Relaxed structures: ZrCuSiP

One point defect at a time was put into ZrCuSiP: Si vacancy; Si-on-Cu antisite; H interstitial. The perfect cell has 32 atoms. Its lattice was held, and the atoms relaxed.

A neutral Si vacancy in ZrCuSiP (P4/nmm), 32-atom cell, relaxed in PBEsol (GPAW):
{"group": "I-4m2", "cell": {"a": 7.126, "c": 18.712}, "sites": [["Cu", "2c", 0, 0.5, 0.25], ["Cu", "2d", 0, 0.5, 0.75], ["Cu", "4e", 0, 0, 0.2494], ["Cu", "8h", 0.2487, 0.2513, 0.75], ["P", "8i", 0, 0.2471, 0.8386], ["P", "8i", 0, 0.2498, 0.3362], ["Si", "2b", 0, 0, 0.5], ["Si", "4f", 0, 0.5, 0.5006], ["Si", "8g", 0.2476, 0.2476, 0], ["Zr", "8i", 0, 0.2498, 0.6158], ["Zr", "8i", 0, 0.2564, 0.1156]]}

A neutral Si-on-Cu antisite in ZrCuSiP (P4/nmm), 32-atom cell, relaxed in PBEsol (GPAW):
{"group": "I-4m2", "cell": {"a": 7.126, "c": 18.712}, "sites": [["Cu", "2d", 0, 0.5, 0.75], ["Cu", "4e", 0, 0, 0.2521], ["Cu", "8h", 0.2457, 0.2544, 0.25], ["P", "8i", 0, 0.2479, 0.3422], ["P", "8i", 0, 0.2483, 0.8353], ["Si", "2a", 0, 0, 0], ["Si", "2b", 0, 0, 0.5], ["Si", "2c", 0, 0.5, 0.25], ["Si", "4f", 0, 0.5, 0.5], ["Si", "8g", 0.2498, 0.2498, 0.5], ["Zr", "8i", 0, 0.2484, 0.1145], ["Zr", "8i", 0, 0.2525, 0.6142]]}

A neutral H interstitial in ZrCuSiP (P4/nmm), 32-atom cell, relaxed in PBEsol (GPAW):
33
Lattice="0 7.1262 0 -7.1262 0 0 3.5631 3.5631 9.3559" pbc="T T T"
Si -1.782 5.323 0.043
Zr -5.345 3.554 2.045
Zr -1.782 3.527 2.065
Zr -5.345 7.113 2.053
Zr -1.782 7.129 2.058
P -3.566 1.769 2.968
P 0.003 1.769 2.968
P -3.559 5.333 2.955
P -0.004 5.333 2.955
Cu -5.345 1.771 4.58
Cu -1.782 1.768 4.592
Cu -3.557 3.555 4.567
Cu -0.006 3.555 4.567
Cu -5.345 5.344 4.551
Cu -1.782 5.334 4.572
Cu -3.56 7.112 4.574
Cu -0.003 7.112 4.574
P 1.782 3.574 6.139
P -1.782 3.558 6.193
P -1.782 7.102 6.192
P 1.782 7.107 6.173
Zr -3.571 5.325 7.107
Zr 0.008 5.325 7.107
Zr -3.541 8.895 7.097
Zr -0.022 8.895 7.097
H 1.782 9.287 7.831
Si -3.547 3.562 9.268
Si -0.016 3.562 9.268
Si -1.782 5.333 9.253
Si 1.782 5.329 9.256
Si -3.561 7.111 9.256
Si -0.002 7.111 9.256
Si -1.782 8.895 9.261
